Computed properties of ZrRuAu2 (P4/mmm)

The starting structure is a calculated one from the Alexandria database (agm003171482).

How was it computed?
We optimised the atoms and lattice with plane-wave r2SCAN in our DFT code, keeping the symmetry. For comparison we relaxed it with PBEsol (our DFT code).

Computing times, on virtual CPUs of a shared AMD EPYC server
Method | k-points | One run
r2SCAN (our DFT code) | 9×9×8 | 35 s on 1 CPU
PBEsol (our DFT code) | 9×9×8 | 21 s on 1 CPU
OFR2 (VASP) | 9×9×8 | not given
r2SCAN+SOC (our DFT code) | 9×9×8 | 70 s on 1 CPU
HSE06 (our DFT code) | 7×7×7 | 55 s on 2 CPUs
PBEsol+DMFT (w2dynamics) | 14×14×12 | not given
One run is the wall time to compute the 4-atom cell from scratch, at fixed geometry with those k-points, plus any analysis of its bands, orbitals and charges, which differs between methods. DMFT's k-points and times are for primitive cells, which can have fewer atoms, and one run covers its bands and all the iterations of its loop.

The plasma energy is the unscreened one, from the bands' slopes on the Fermi surface, which was sampled on a fine grid of its own, and not on the k-mesh. It is not the plasmon's energy, which is shifted by transitions between bands. Among metals that have been measured, Drude fits to optical data mostly come within 10% of such values for simple and noble metals. They are up to about 40% lower for transition metals and their compounds, and lower still for strongly correlated ones. The mean over directions is a root mean square. Spin-orbit coupling can matter with Au: in tests on metals with 5d elements, it lowered the plasma energy by 5% typically and 17% at most. The resistivity is only the part that phonons cause in a perfect, ordered crystal, by the Boltzmann equation with harmonic phonons and no thermal expansion. In tests, half of 74 compounds measured 1.1 to 2 times r2SCAN's value, or 1.2 to 2.1 times PBEsol's, in part from their defects. A quarter measured more, carbides often several times as much, and a few about a third less than was computed. Spin-orbit coupling is left out, and can matter with Au: in tests with Ta, W, Re, Ir and Pt, leaving it out put the resistivity 4 to 36% low. The mean over directions is the inverse of the mean conductivity, and is near a polycrystal's value.

Where are the atoms?
data_ZrRuAu2
_symmetry_space_group_name_H-M 'P4/mmm'
_symmetry_Int_Tables_number 123
_cell_length_a 3.92
_cell_length_b 3.92
_cell_length_c 4.396
_cell_angle_alpha 90
_cell_angle_beta 90
_cell_angle_gamma 90
loop_
_atom_site_label
_atom_site_fract_x
_atom_site_fract_y
_atom_site_fract_z
Zr1 0 0 0
Ru1 0.5 0.5 0
Au1 0 0.5 0.5

What does the calculation predict?
Property | Method and value
Formation energy (eV/atom) | r2SCAN gives −0.428, PBEsol gives −0.428
Volume per atom (Å³) | r2SCAN gives 16.88, PBEsol gives 16.51
Resistivity from phonons at 300 K (mean over directions), in μΩ cm | r2SCAN gives 18.4, PBEsol gives 14.5
Drude plasma energy (mean over directions), in eV | r2SCAN gives 2.56, PBEsol gives 2.50

It has no band gap in r2SCAN. It has none in HSE06 either. Dynamical mean-field theory (PBEsol+DMFT in w2dynamics; U = 4.7 eV and J = 0.62 eV on Ru d) describes the paramagnet at 600 K. Such results depend on U and J. The paramagnet is a Fermi liquid. It has a mass enhancement of 1.0 and no large unscreened d moment.

What is known of its stability?
At 0 K, r2SCAN finds no imaginary vibration in a supercell of 108 atoms.